Relaxed structures: Al6N5P

In Al6N5P, every P atom was replaced by As or Sb. Each began in the structure of Al6N5P, and the atoms and the lattice relaxed within its symmetry.

Al6N5P (Cm), relaxed in PBE (Quantum ESPRESSO):
{"group": "Cm", "cell": {"a": 12.001, "b": 3.242, "c": 7.7, "beta": 104.72}, "sites": [["Al", "2a", 0.0573, 0, 0.612], ["Al", "2a", 0.1059, 0, 0.2285], ["Al", "2a", 0.2114, 0.5, 0.9684], ["Al", "2a", 0.2692, 0.5, 0.5158], ["Al", "2a", 0.3887, 0, 0.2712], ["Al", "2a", 0.4712, 0, 0.9048], ["N", "2a", 0.0197, 0.5, 0.1602], ["N", "2a", 0.0783, 0.5, 0.7617], ["N", "2a", 0.1761, 0, 0.4749], ["N", "2a", 0.2303, 0, 0.1111], ["N", "2a", 0.4055, 0.5, 0.4171], ["P", "2a", 0.3465, 0.5, 0.8144]]}

Al6N5As (Cm), relaxed in r2SCAN (VASP):
{"group": "Cm", "cell": {"a": 12.011, "b": 3.241, "c": 7.67, "beta": 104.64}, "sites": [["Al", "2a", 0.0581, 0, 0.6126], ["Al", "2a", 0.1049, 0, 0.2292], ["Al", "2a", 0.2099, 0.5, 0.9728], ["Al", "2a", 0.2675, 0.5, 0.5092], ["Al", "2a", 0.3888, 0, 0.2701], ["Al", "2a", 0.4751, 0, 0.9072], ["As", "2a", 0.3459, 0.5, 0.8138], ["N", "2a", 0.0209, 0.5, 0.1615], ["N", "2a", 0.0796, 0.5, 0.7624], ["N", "2a", 0.1752, 0, 0.4733], ["N", "2a", 0.229, 0, 0.1134], ["N", "2a", 0.4051, 0.5, 0.4143]]}

Al6N5As (Cm), relaxed in PBE (Quantum ESPRESSO):
{"group": "Cm", "cell": {"a": 12.128, "b": 3.265, "c": 7.749, "beta": 104.7}, "sites": [["Al", "2a", 0.0583, 0, 0.6128], ["Al", "2a", 0.1047, 0, 0.2292], ["Al", "2a", 0.21, 0.5, 0.9733], ["Al", "2a", 0.2674, 0.5, 0.5079], ["Al", "2a", 0.3888, 0, 0.2702], ["Al", "2a", 0.4758, 0, 0.9077], ["As", "2a", 0.3456, 0.5, 0.8132], ["N", "2a", 0.0205, 0.5, 0.1618], ["N", "2a", 0.0799, 0.5, 0.7622], ["N", "2a", 0.175, 0, 0.4732], ["N", "2a", 0.229, 0, 0.1139], ["N", "2a", 0.4051, 0.5, 0.4146]]}

Al6N5Sb (Cm), relaxed in PBE (Quantum ESPRESSO):
{"group": "Cm", "cell": {"a": 12.551, "b": 3.234, "c": 7.974, "beta": 104.46}, "sites": [["Al", "2a", 0.0622, 0, 0.6129], ["Al", "2a", 0.1012, 0, 0.2294], ["Al", "2a", 0.2082, 0.5, 0.9859], ["Al", "2a", 0.263, 0.5, 0.4875], ["Al", "2a", 0.3893, 0, 0.2716], ["Al", "2a", 0.4919, 0, 0.9193], ["N", "2a", 0.0181, 0.5, 0.1666], ["N", "2a", 0.0831, 0.5, 0.7606], ["N", "2a", 0.1717, 0, 0.466], ["N", "2a", 0.2269, 0, 0.1226], ["N", "2a", 0.4025, 0.5, 0.4108], ["Sb", "2a", 0.3419, 0.5, 0.8068]]}
